Relaxed structures: Ta4N5

In Ta4N5, every Ta atom was replaced by Nb or Sb. Each began in the structure of Ta4N5, and the atoms and the lattice relaxed within its symmetry.

Sb4N5 (I4/m), unstable to distortion according to a learned potential, relaxed in PBEsol (Quantum ESPRESSO) (doubtful):
{"group": "I4/m", "cell": {"a": 7.627, "c": 4.608}, "sites": [["N", "2b", 0, 0, 0.5], ["N", "8h", 0.096, 0.3352, 0], ["Sb", "8h", 0.0897, 0.2887, 0.5]]}
